Relaxed structures from a DFT study of Br on O's site in TiO2 (P42/mnm)

They can include metastable forms and reference structures, such as a clean host or a free molecule. Learned potentials proposed many of the starting structures, and made any amorphous part.

A periodic cell (BrO51Ti26, charge +1), relaxed in r2SCAN:
78
Lattice="9.1927 0 -2.9531 0 4.5963 -8.8593 4.5963 9.1927 0" pbc="T T T"
O 8.219 5.419 -10.315
Ti 6.874 6.934 -10.336
O 10.14 8.313 -10.319
O 8.279 10.069 -10.332
Ti 11.373 11.387 -10.251
O 10.093 12.855 -10.321
Ti 9.32 4.624 -8.872
Ti 4.653 4.674 -8.853
Br 1.545 5.701 -8.876
O 6.033 5.986 -8.854
O 10.642 6.011 -8.882
O 3.239 7.837 -8.859
O 7.81 7.768 -8.872
O 6.019 10.582 -8.867
O 12.36 12.336 -8.873
O 7.785 12.426 -8.87
Ti 9.104 9.197 -8.816
Ti 4.67 9.259 -8.847
O 10.573 10.544 -8.797
O 5.511 3.695 -7.388
O 8.303 5.468 -7.395
Ti 6.901 6.881 -7.358
O 5.512 8.278 -7.381
O 10.079 8.265 -7.382
O 3.679 10.026 -7.357
O 8.285 10.082 -7.374
O 12.928 10.098 -7.367
Ti 11.544 11.524 -7.397
Ti 6.903 11.576 -7.408
O 5.391 12.773 -7.367
O 3.838 5.596 -7.343
Ti 11.489 6.882 -7.322
Ti 2.439 7.207 -7.246
Ti 9.13 4.547 -5.952
O 3.191 3.224 -5.944
O 7.817 3.164 -5.89
Ti 4.572 4.594 -5.944
O 10.573 5.941 -5.928
O 6.046 5.995 -5.886
O 7.818 7.781 -5.912
Ti 9.263 9.196 -5.905
Ti 4.668 9.252 -5.887
O 6.031 10.572 -5.932
O 10.585 10.583 -5.902
O 3.271 7.835 -5.756
Ti 2.306 2.2 -4.452
Ti 6.935 6.917 -4.467
Ti 6.813 2.309 -4.429
O 0.89 3.667 -4.447
O 5.543 3.713 -4.435
O 10.145 3.713 -4.447
O 3.727 5.512 -4.437
O 8.298 5.47 -4.429
Ti 11.378 6.788 -4.45
O 5.54 8.3 -4.404
O 10.103 8.253 -4.434
O 12.822 10.019 -4.445
O 8.305 10.069 -4.439
O 3.275 3.24 -3.129
O 6.038 1.364 -2.968
Ti 4.671 4.706 -2.984
O 6.037 5.99 -2.963
O 1.451 1.426 -2.947
O 7.828 3.146 -2.948
Ti 9.125 4.6 -2.944
O 10.533 5.937 -2.94
O 12.307 7.581 -2.938
O 3.167 7.751 -2.926
O 7.805 7.809 -2.932
Ti 13.337 9.033 -2.946
Ti 4.626 9.177 -2.944
Ti 9.188 9.19 -2.919
Ti 2.467 2.623 -1.627
O 3.843 0.993 -1.523
O 5.503 3.681 -1.489
O 3.678 5.434 -1.494
Ti 6.87 6.969 -1.486
O 5.387 8.17 -1.501

A periodic cell (BrO127Ti64, charge +1), relaxed in r2SCAN:
192
Lattice="-9.1927 -9.1927 0 9.1927 -9.1927 0 0 -9.1927 11.8124" pbc="T T T"
O -1.376 -15.211 0.002
Ti -0.044 -13.755 0.001
O -3.209 -12.385 0.001
O 1.388 -12.393 0.001
O -1.404 -10.59 0.001
O 3.202 -10.618 0
O -6.051 -10.542 0.001
Ti 8.728 -9.33 0.007
Ti -0.008 -9.195 0.002
Ti 4.573 -9.204 0.005
Ti -4.584 -9.124 0.005
O -3.173 -7.805 0.002
O 1.392 -7.802 0.001
O 5.982 -7.802 0.001
O -1.417 -5.991 0
O 3.187 -5.992 0.001
Ti -4.549 -4.576 0.003
Ti -0.023 -4.597 0.002
Ti 4.53 -4.533 0.003
O 1.385 -3.212 0.001
O -1.516 -1.571 0
O -0.999 -17.543 1.5
Ti -2.359 -16.039 1.484
O -3.711 -14.674 1.465
O 0.95 -14.652 1.494
O -5.515 -12.871 1.48
O -0.909 -12.897 1.472
O 3.674 -12.928 1.504
Ti -2.323 -11.46 1.468
Ti 2.288 -11.502 1.481
Ti -6.962 -11.447 1.466
O -8.437 -10.192 1.5
O -3.717 -10.095 1.467
O 0.897 -10.101 1.475
O 5.485 -10.117 1.479
O -0.898 -8.294 1.477
O 3.685 -8.305 1.473
O -5.384 -8.183 1.525
Ti -2.289 -6.894 1.496
Ti 2.28 -6.899 1.466
O -3.72 -5.518 1.501
O 0.886 -5.502 1.472
O -0.933 -3.716 1.486
Ti 2.451 -15.784 1.646
Ti 6.827 -11.542 1.568
O 1.425 -16.953 2.947
O -1.395 -15.197 2.938
Ti -4.612 -13.776 2.947
O -3.206 -12.39 2.939
O -6.032 -10.555 2.932
O -1.408 -10.594 2.945
Ti -4.622 -9.168 2.944
O 1.393 -7.799 2.939
O 3.195 -5.992 2.934
Ti 0.005 -4.589 2.95
Ti 0.076 -18.356 2.959
O -3.222 -16.979 2.953
Ti -0.031 -13.769 2.991
Ti 4.63 -13.744 2.992
O -7.797 -12.405 2.965
O 1.389 -12.391 2.966
O 5.982 -12.407 3.004
O 3.194 -10.604 2.953
O 7.752 -10.613 2.959
Ti 0 -9.204 2.953
Ti 4.582 -9.193 2.963
O -3.174 -7.804 2.978
O -1.401 -5.996 2.96
O 3.247 -15.143 3.137
O 0.89 -19.281 4.426
O -0.905 -17.494 4.429
O 3.682 -17.492 4.446
Ti -2.298 -16.106 4.431
O -3.698 -14.684 4.41
O 0.886 -14.698 4.438
O -5.495 -12.876 4.416
O -0.908 -12.891 4.432
O 8.286 -12.892 4.434
Ti -6.892 -11.498 4.423
Ti -2.348 -11.496 4.406
Ti 2.292 -11.495 4.44
O -3.699 -10.096 4.435
O 0.893 -10.098 4.43
O 5.492 -10.1 4.432
O -0.899 -8.298 4.432
O 3.686 -8.302 4.425
Ti -2.3 -6.898 4.437
Ti 2.315 -6.88 4.386
O 0.891 -5.506 4.426
Ti 2.251 -16.136 4.531
O 5.513 -14.679 4.461
O 3.706 -12.874 4.459
Ti 6.946 -11.455 4.478
O -1.398 -19.784 5.93
O 3.188 -19.779 5.9
Ti -0.025 -18.39 5.923
O -3.204 -16.991 5.897
O 1.385 -17.002 5.95
O 5.99 -16.989 5.917
O -6.005 -15.193 5.872
O -1.397 -15.194 5.894
O 3.188 -15.193 5.94
O 7.797 -15.194 5.922
Ti -4.595 -13.807 5.891
Ti -0.003 -13.803 5.925
Ti 4.607 -13.799 5.925
O -7.8 -12.391 5.896
O -3.199 -12.389 5.892
O 1.393 -12.393 5.916
O 5.993 -12.391 5.923
O -1.397 -10.591 5.885
O 3.188 -10.59 5.915
Ti -4.595 -9.202 5.907
Ti -0.024 -9.199 5.896
Ti 4.6 -9.211 5.908
O 1.382 -7.808 5.861
Ti 0.004 -4.612 5.896
Ti -6.942 -16.166 7.297
Ti -2.256 -11.454 7.334
O -0.907 -22.083 7.382
Ti -2.345 -20.692 7.409
Ti 2.287 -20.681 7.37
O -3.7 -19.292 7.38
O 0.892 -19.29 7.386
O -5.512 -17.495 7.367
O -0.9 -17.49 7.382
O 3.689 -17.493 7.392
Ti -2.306 -16.09 7.379
Ti 2.314 -16.082 7.434
Ti 6.895 -16.1 7.386
O -8.307 -14.697 7.377
O -3.682 -14.681 7.353
O 0.891 -14.701 7.388
O 5.495 -14.687 7.404
O -5.489 -12.874 7.354
O -0.907 -12.892 7.382
O 3.696 -12.879 7.398
Ti 2.298 -11.499 7.389
O -3.701 -10.099 7.383
O 0.89 -10.09 7.388
O -0.906 -8.302 7.385
O -5.951 -15.145 8.674
Ti -0.029 -22.973 8.822
O 1.389 -21.582 8.848
O -3.175 -17 8.835
Ti -4.573 -13.743 8.82
O -3.213 -12.409 8.808
O 1.396 -12.408 8.849
O -3.206 -21.585 8.875
O -1.41 -19.787 8.869
O 3.194 -19.796 8.861
Ti -4.619 -18.372 8.878
Ti -0.007 -18.394 8.866
Ti 4.584 -18.393 8.857
O -7.77 -16.953 8.864
O 1.393 -16.992 8.874
O 5.973 -16.98 8.863
O -1.403 -15.19 8.855
O 3.194 -15.187 8.879
O 7.798 -15.197 8.877
Ti 0.005 -13.789 8.866
Ti 4.575 -13.777 8.869
O -1.438 -10.611 8.855
O 3.161 -10.56 8.882
Ti 0.045 -9.187 8.859
Ti -6.746 -15.791 10.164
O 0.949 -23.844 10.321
O -0.909 -22.089 10.344
O 3.671 -22.121 10.308
Ti -2.318 -20.663 10.346
Ti 2.281 -20.698 10.33
O -3.718 -19.288 10.349
O 0.895 -19.292 10.339
O 5.485 -19.311 10.336
O -0.9 -17.488 10.339
O 3.687 -17.498 10.342
O 8.196 -17.544 10.318
O -5.385 -17.378 10.289
Ti -2.3 -16.084 10.321
Ti 6.827 -16.046 10.335
O -3.724 -14.713 10.311
O 0.887 -14.697 10.343
O -0.933 -12.909 10.326
O 3.679 -12.874 10.334
Ti -2.374 -11.558 10.255
Ti 2.225 -11.448 10.346
O 0.758 -10.195 10.313
Ti 2.285 -16.092 10.355
O 5.481 -14.676 10.35
O 3.198 -24.343 11.811
O 5.938 -21.621 11.81
Br -7.667 -17.275 11.81

A periodic cell (BrO51Ti26, charge +1), relaxed in HSE06:
78
Lattice="9.1927 0 -2.9531 0 4.5963 -8.8593 4.5963 9.1927 0" pbc="T T T"
O 8.228 5.41 -10.321
Ti 6.868 6.948 -10.344
O 10.14 8.319 -10.317
O 8.289 10.057 -10.333
O 10.089 12.851 -10.321
Ti 11.372 11.389 -10.24
Ti 9.353 4.655 -8.87
Br 1.574 5.688 -8.881
O 6.036 5.994 -8.853
O 10.645 6.022 -8.879
O 3.224 7.831 -8.861
O 7.806 7.765 -8.872
O 6.012 10.585 -8.866
O 12.343 12.314 -8.868
O 7.77 12.408 -8.866
Ti 4.68 4.68 -8.848
Ti 9.09 9.192 -8.801
Ti 4.667 9.26 -8.848
O 10.578 10.546 -8.809
O 5.513 3.691 -7.388
O 8.309 5.469 -7.393
O 5.509 8.287 -7.381
O 10.079 8.273 -7.377
O 3.696 10.026 -7.359
O 8.296 10.068 -7.376
O 12.934 10.084 -7.365
Ti 11.552 11.521 -7.406
Ti 6.893 11.586 -7.411
O 5.398 12.788 -7.353
O 3.847 5.561 -7.344
Ti 6.893 6.891 -7.349
Ti 2.418 7.239 -7.241
O 3.189 3.212 -5.952
Ti 9.118 4.538 -5.975
Ti 4.562 4.583 -5.956
O 7.812 3.161 -5.898
O 6.051 6.003 -5.889
O 10.585 5.951 -5.929
O 7.806 7.776 -5.908
Ti 9.285 9.194 -5.901
Ti 4.671 9.262 -5.887
O 6.033 10.572 -5.919
O 10.591 10.581 -5.895
O 3.264 7.831 -5.768
O 0.883 3.686 -4.456
O 10.141 3.724 -4.457
Ti 6.928 6.921 -4.474
Ti 2.316 2.178 -4.447
Ti 6.797 2.307 -4.425
O 5.54 3.704 -4.433
O 3.74 5.501 -4.436
O 8.303 5.466 -4.43
Ti 11.354 6.78 -4.442
O 10.096 8.247 -4.439
O 5.53 8.302 -4.402
O 12.835 10.002 -4.438
O 8.314 10.063 -4.437
Ti 2.316 6.888 -4.35
O 3.265 3.234 -3.116
O 1.459 1.443 -2.96
O 6.04 1.373 -2.969
Ti 4.681 4.715 -2.988
O 6.04 5.986 -2.964
O 7.822 3.147 -2.949
Ti 9.103 4.62 -2.944
O 10.539 5.933 -2.945
O 12.298 7.595 -2.944
O 3.168 7.745 -2.934
O 7.797 7.798 -2.929
Ti 13.329 9.031 -2.936
Ti 4.627 9.178 -2.941
Ti 9.172 9.186 -2.901
Ti 2.439 2.658 -1.634
O 3.853 0.962 -1.52
O 5.507 3.683 -1.483
O 3.693 5.43 -1.498
Ti 6.855 6.982 -1.483
O 5.398 8.177 -1.515

A periodic cell (BrO51Ti26, net moment 1 μB), relaxed in HSE06:
78
Lattice="9.1927 0 -2.9531 0 4.5963 -8.8593 4.5963 9.1927 0" pbc="T T T"
Ti 6.862 6.948 -10.356
O 8.217 5.401 -10.327
O 10.123 8.315 -10.308
O 8.289 10.061 -10.329
Ti 11.338 11.373 -10.279
O 10.088 12.851 -10.321
Ti 9.304 4.6 -8.868
Br 1.574 5.678 -8.907
O 10.608 5.979 -8.947
O 7.807 7.762 -8.874
Ti 4.643 9.246 -8.851
O 6.016 10.586 -8.872
O 12.348 12.323 -8.864
O 7.771 12.409 -8.863
Ti 4.672 4.684 -8.847
O 6.034 5.994 -8.849
O 3.225 7.841 -8.846
Ti 9.085 9.191 -8.8
O 10.58 10.545 -8.813
O 5.518 3.69 -7.394
O 8.302 5.467 -7.391
O 5.528 8.301 -7.391
O 10.067 8.287 -7.376
O 3.713 10.054 -7.37
O 8.288 10.076 -7.375
O 12.936 10.085 -7.368
Ti 11.566 11.527 -7.414
Ti 6.888 11.569 -7.403
O 5.387 12.775 -7.363
O 3.846 5.552 -7.344
Ti 6.898 6.883 -7.347
Ti 11.481 6.874 -7.349
Ti 2.368 7.169 -7.181
O 3.194 3.219 -5.96
Ti 4.561 4.559 -5.955
Ti 9.139 4.567 -5.952
O 7.811 3.155 -5.9
O 10.536 5.914 -5.868
O 6.051 6.01 -5.892
O 7.811 7.773 -5.905
Ti 4.662 9.245 -5.911
Ti 9.287 9.207 -5.895
O 6.04 10.579 -5.914
O 10.593 10.581 -5.894
O 3.319 7.852 -5.818
O 0.882 3.682 -4.451
Ti 11.413 6.819 -4.533
Ti 6.933 6.922 -4.472
Ti 2.29 2.174 -4.424
Ti 6.832 2.305 -4.429
O 5.548 3.702 -4.439
O 10.134 3.708 -4.442
O 3.753 5.488 -4.44
O 8.287 5.455 -4.418
O 5.54 8.307 -4.399
O 10.093 8.263 -4.439
O 12.845 10.018 -4.429
O 8.313 10.068 -4.434
O 3.268 3.24 -3.111
O 6.04 1.374 -2.973
O 1.468 1.451 -2.958
Ti 4.688 4.711 -3.005
O 6.04 5.988 -2.964
Ti 4.595 9.147 -2.957
O 7.818 3.149 -2.943
Ti 9.135 4.634 -2.93
O 10.539 5.933 -2.935
O 12.287 7.602 -2.94
O 3.201 7.788 -2.87
O 7.802 7.799 -2.931
Ti 13.328 9.021 -2.933
Ti 9.171 9.185 -2.913
Ti 2.465 2.676 -1.61
O 3.86 0.969 -1.522
O 5.508 3.677 -1.484
O 3.7 5.431 -1.506
Ti 6.847 6.982 -1.47
O 5.41 8.175 -1.512

A periodic cell (BrO51Ti26, charge +1), relaxed in DD-RSH-CAM:
78
Lattice="9.1927 0 -2.9531 0 4.5963 -8.8593 4.5963 9.1927 0" pbc="T T T"
O 8.23 5.403 -10.33
Ti 6.868 6.941 -10.346
O 10.141 8.323 -10.315
O 8.294 10.052 -10.333
O 10.088 12.853 -10.321
Ti 11.376 11.391 -10.24
Ti 4.681 4.676 -8.851
Ti 9.338 4.652 -8.87
Br 1.576 5.687 -8.879
O 6.037 6 -8.854
O 10.646 6.029 -8.876
O 3.217 7.834 -8.863
O 7.802 7.764 -8.872
O 6.01 10.592 -8.865
O 12.336 12.307 -8.865
O 7.764 12.401 -8.865
Ti 9.101 9.185 -8.805
Ti 4.662 9.254 -8.85
O 10.576 10.548 -8.811
O 5.513 3.694 -7.388
O 8.31 5.469 -7.394
Ti 6.895 6.894 -7.353
O 5.507 8.294 -7.38
O 10.078 8.277 -7.373
O 3.699 10.027 -7.359
O 8.3 10.065 -7.377
O 12.937 10.082 -7.363
Ti 11.539 11.511 -7.399
Ti 6.894 11.573 -7.412
O 3.852 5.554 -7.346
O 5.397 12.791 -7.348
Ti 2.421 7.234 -7.239
O 3.188 3.207 -5.953
Ti 9.119 4.542 -5.969
Ti 4.571 4.586 -5.954
O 7.807 3.16 -5.9
O 6.054 6.009 -5.891
O 10.585 5.957 -5.929
O 7.802 7.775 -5.906
Ti 9.272 9.194 -5.901
Ti 4.672 9.261 -5.884
O 6.035 10.578 -5.914
O 10.594 10.585 -5.89
O 3.259 7.833 -5.773
Ti 2.321 2.193 -4.454
O 0.88 3.695 -4.458
O 10.139 3.73 -4.463
Ti 6.927 6.918 -4.468
Ti 6.809 2.308 -4.423
O 5.537 3.707 -4.432
O 3.746 5.499 -4.435
O 8.306 5.463 -4.43
Ti 11.361 6.786 -4.448
Ti 2.313 6.881 -4.357
O 5.526 8.309 -4.403
O 10.091 8.251 -4.439
O 12.835 9.992 -4.43
O 8.317 10.064 -4.435
O 3.263 3.238 -3.108
O 6.039 1.382 -2.969
O 1.463 1.453 -2.964
Ti 4.685 4.707 -2.987
O 6.04 5.992 -2.966
O 7.818 3.152 -2.949
Ti 9.116 4.622 -2.943
O 10.54 5.937 -2.947
O 12.283 7.599 -2.943
O 3.163 7.742 -2.934
O 7.792 7.796 -2.929
Ti 13.343 9.011 -2.936
Ti 4.621 9.175 -2.94
Ti 9.175 9.183 -2.907
Ti 2.434 2.649 -1.64
O 3.858 0.953 -1.519
O 5.508 3.691 -1.482
O 3.699 5.434 -1.497
Ti 6.859 6.97 -1.481
O 5.398 8.18 -1.518

A periodic cell (BrO51Ti26, net moment 1 μB), relaxed in DD-RSH-CAM:
78
Lattice="9.1927 0 -2.9531 0 4.5963 -8.8593 4.5963 9.1927 0" pbc="T T T"
Ti 6.861 6.944 -10.356
O 8.221 5.398 -10.334
O 10.12 8.323 -10.315
O 8.29 10.058 -10.33
Ti 11.356 11.379 -10.267
O 10.089 12.849 -10.32
O 10.611 5.988 -8.964
Ti 9.316 4.624 -8.874
Br 1.584 5.669 -8.907
O 3.216 7.84 -8.852
O 7.804 7.763 -8.876
Ti 4.642 9.25 -8.853
O 6.016 10.59 -8.871
O 12.344 12.312 -8.861
O 7.77 12.398 -8.864
Ti 4.683 4.679 -8.848
O 6.04 5.998 -8.85
Ti 9.097 9.184 -8.798
O 10.58 10.547 -8.815
O 5.52 3.688 -7.39
O 8.31 5.473 -7.394
Ti 6.899 6.895 -7.351
O 5.526 8.308 -7.391
O 10.06 8.293 -7.375
O 3.718 10.051 -7.37
O 8.289 10.072 -7.376
O 12.932 10.075 -7.364
Ti 11.556 11.521 -7.405
Ti 6.894 11.559 -7.406
O 5.387 12.781 -7.364
O 3.856 5.539 -7.35
Ti 2.372 7.187 -7.203
O 3.193 3.212 -5.963
Ti 4.564 4.564 -5.952
Ti 9.142 4.577 -5.958
O 7.809 3.153 -5.9
O 10.537 5.922 -5.852
O 6.057 6.014 -5.898
O 7.803 7.775 -5.902
Ti 4.66 9.243 -5.899
Ti 9.282 9.202 -5.896
O 6.039 10.582 -5.912
O 10.598 10.584 -5.889
O 3.306 7.852 -5.843
O 0.883 3.7 -4.454
Ti 11.4 6.811 -4.507
Ti 6.925 6.919 -4.468
Ti 2.299 2.181 -4.431
Ti 6.839 2.307 -4.427
O 5.547 3.704 -4.435
O 10.124 3.716 -4.446
O 3.763 5.485 -4.441
O 8.284 5.456 -4.419
Ti 2.295 6.868 -4.399
O 5.525 8.304 -4.4
O 10.087 8.265 -4.439
O 12.848 10.012 -4.419
O 8.319 10.067 -4.433
O 3.267 3.243 -3.106
O 6.041 1.384 -2.97
O 1.475 1.466 -2.964
Ti 4.688 4.704 -3.004
O 6.043 5.991 -2.965
O 7.815 3.149 -2.942
Ti 9.127 4.641 -2.933
O 10.54 5.935 -2.935
O 12.278 7.606 -2.936
O 3.193 7.78 -2.855
O 7.797 7.796 -2.932
Ti 13.345 9.008 -2.925
Ti 4.561 9.118 -2.945
Ti 9.176 9.183 -2.914
Ti 2.436 2.671 -1.627
O 3.873 0.955 -1.519
O 5.506 3.684 -1.483
O 3.704 5.429 -1.502
Ti 6.852 6.972 -1.47
O 5.412 8.175 -1.514
